Relaxed structures: In2Al6P5As3

In In2Al6P5As3, every P atom was replaced by N or Sb. Each began in the structure of In2Al6P5As3, and the atoms and the lattice relaxed within its symmetry.

In2Al6P5As3 (P3m1), relaxed in PBEsol (VASP):
{"group": "P3m1", "cell": {"a": 3.983, "c": 26.233}, "sites": [["Al", "1a", 0, 0, 0.1229], ["Al", "1a", 0, 0, 0.6262], ["Al", "1a", 0, 0, 0.878], ["Al", "1c", "2/3", "1/3", 0.2412], ["Al", "1c", "2/3", "1/3", 0.5077], ["Al", "1c", "2/3", "1/3", 0.9967], ["As", "1a", 0, 0, 0.4758], ["As", "1c", "2/3", "1/3", 0.0906], ["As", "1c", "2/3", "1/3", 0.3345], ["In", "1a", 0, 0, 0.376], ["In", "1c", "2/3", "1/3", 0.753], ["P", "1a", 0, 0, 0.2136], ["P", "1a", 0, 0, 0.7164], ["P", "1a", 0, 0, 0.9688], ["P", "1c", "2/3", "1/3", 0.5984], ["P", "1c", "2/3", "1/3", 0.8502]]}

In2Al6N5As3 (P3m1), unstable to distortion according to a learned potential, relaxed in PBEsol (VASP):
{"group": "P3m1", "cell": {"a": 3.29, "c": 26.378}, "sites": [["Al", "1a", 0, 0, 0.1075], ["Al", "1a", 0, 0, 0.664], ["Al", "1a", 0, 0, 0.871], ["Al", "1c", "2/3", "1/3", 0.2015], ["Al", "1c", "2/3", "1/3", 0.5716], ["Al", "1c", "2/3", "1/3", 0.9615], ["As", "1a", 0, 0, 0.5149], ["As", "1c", "2/3", "1/3", 0.0556], ["As", "1c", "2/3", "1/3", 0.2948], ["In", "1a", 0, 0, 0.3874], ["In", "1c", "2/3", "1/3", 0.768], ["N", "1a", 0, 0, 0.1781], ["N", "1a", 0, 0, 0.7349], ["N", "1a", 0, 0, 0.9437], ["N", "1c", "2/3", "1/3", 0.6432], ["N", "1c", "2/3", "1/3", 0.8525]]}

In2Al6Sb5As3 (P3m1), relaxed in r2SCAN (VASP):
{"group": "P3m1", "cell": {"a": 4.297, "c": 28.36}, "sites": [["Al", "1a", 0, 0, 0.1244], ["Al", "1a", 0, 0, 0.6172], ["Al", "1a", 0, 0, 0.884], ["Al", "1c", "2/3", "1/3", 0.0119], ["Al", "1c", "2/3", "1/3", 0.2521], ["Al", "1c", "2/3", "1/3", 0.4897], ["As", "1a", 0, 0, 0.465], ["As", "1c", "2/3", "1/3", 0.0992], ["As", "1c", "2/3", "1/3", 0.339], ["In", "1a", 0, 0, 0.3711], ["In", "1c", "2/3", "1/3", 0.7522], ["Sb", "1a", 0, 0, 0.2189], ["Sb", "1a", 0, 0, 0.7111], ["Sb", "1a", 0, 0, 0.9784], ["Sb", "1c", "2/3", "1/3", 0.5844], ["Sb", "1c", "2/3", "1/3", 0.8514]]}

In2Al6Sb5As3 (P3m1), relaxed in PBEsol (VASP):
{"group": "P3m1", "cell": {"a": 4.29, "c": 28.255}, "sites": [["Al", "1a", 0, 0, 0.1242], ["Al", "1a", 0, 0, 0.6167], ["Al", "1a", 0, 0, 0.8843], ["Al", "1c", "2/3", "1/3", 0.0123], ["Al", "1c", "2/3", "1/3", 0.252], ["Al", "1c", "2/3", "1/3", 0.4888], ["As", "1a", 0, 0, 0.465], ["As", "1c", "2/3", "1/3", 0.0998], ["As", "1c", "2/3", "1/3", 0.3393], ["In", "1a", 0, 0, 0.371], ["In", "1c", "2/3", "1/3", 0.7526], ["Sb", "1a", 0, 0, 0.2189], ["Sb", "1a", 0, 0, 0.711], ["Sb", "1a", 0, 0, 0.9787], ["Sb", "1c", "2/3", "1/3", 0.584], ["Sb", "1c", "2/3", "1/3", 0.8515]]}
